Relaxed structures: NbW4

One point defect at a time was put into NbW4: Nb vacancy; W-on-Nb antisite; W vacancy (next to 4 Nb and 4 W). The perfect cell has 25 atoms. Its lattice was held, and the atoms relaxed.

A neutral Nb vacancy in NbW4 (I4/mmm), 25-atom cell, relaxed in r2SCAN (VASP):
{"group": "I4/m", "cell": {"a": 7.138, "c": 16.018}, "sites": [["Nb", "8h", 0.1019, 0.6985, 0.5], ["W", "4e", 0, 0, 0.1991], ["W", "4e", 0, 0, 0.3966], ["W", "16i", 0.0991, 0.7037, 0.102], ["W", "16i", 0.1007, 0.699, 0.3005]]}

A neutral Nb vacancy in NbW4 (I4/mmm), 25-atom cell, relaxed in PBEsol (VASP):
{"group": "I4/m", "cell": {"a": 7.095, "c": 15.922}, "sites": [["Nb", "8h", 0.1022, 0.6985, 0.5], ["W", "4e", 0, 0, 0.1996], ["W", "4e", 0, 0, 0.3974], ["W", "16i", 0.0994, 0.7034, 0.1018], ["W", "16i", 0.1003, 0.6989, 0.3006]]}

A neutral W-on-Nb antisite in NbW4 (I4/mmm), 25-atom cell, relaxed in r2SCAN (VASP):
{"group": "I4/m", "cell": {"a": 7.138, "c": 16.018}, "sites": [["Nb", "8h", 0.1003, 0.6998, 0.5], ["W", "2a", 0, 0, 0], ["W", "4e", 0, 0, 0.1994], ["W", "4e", 0, 0, 0.3971], ["W", "16i", 0.0991, 0.7014, 0.102], ["W", "16i", 0.1006, 0.7001, 0.3001]]}

A neutral W-on-Nb antisite in NbW4 (I4/mmm), 25-atom cell, relaxed in PBEsol (VASP):
{"group": "I4/m", "cell": {"a": 7.095, "c": 15.922}, "sites": [["Nb", "8h", 0.1004, 0.6999, 0.5], ["W", "2a", 0, 0, 0], ["W", "4e", 0, 0, 0.1994], ["W", "4e", 0, 0, 0.3975], ["W", "16i", 0.0993, 0.7012, 0.1017], ["W", "16i", 0.1005, 0.7001, 0.3001]]}

A neutral W vacancy (next to 4 Nb and 4 W) in NbW4 (I4/mmm), 25-atom cell, relaxed in r2SCAN (VASP):
{"group": "I4", "cell": {"a": 7.138, "c": 16.018}, "sites": [["Nb", "2a", 0, 0, 0.6013], ["Nb", "8c", 0.0971, 0.7071, 0.0978], ["W", "2a", 0, 0, 0.2057], ["W", "2a", 0, 0, 0.4004], ["W", "2a", 0, 0, 0.8014], ["W", "8c", 0.0992, 0.6999, 0.4967], ["W", "8c", 0.0994, 0.7039, 0.9014], ["W", "8c", 0.0997, 0.6984, 0.3001], ["W", "8c", 0.1008, 0.699, 0.7024]]}

A neutral W vacancy (next to 4 Nb and 4 W) in NbW4 (I4/mmm), 25-atom cell, relaxed in PBEsol (VASP):
{"group": "I4", "cell": {"a": 7.095, "c": 15.922}, "sites": [["Nb", "2a", 0, 0, 0.6011], ["Nb", "8c", 0.0973, 0.707, 0.0979], ["W", "2a", 0, 0, 0.2055], ["W", "2a", 0, 0, 0.4005], ["W", "2a", 0, 0, 0.801], ["W", "8c", 0.0989, 0.6999, 0.4971], ["W", "8c", 0.0995, 0.6983, 0.3003], ["W", "8c", 0.0996, 0.704, 0.9014], ["W", "8c", 0.1006, 0.699, 0.702]]}
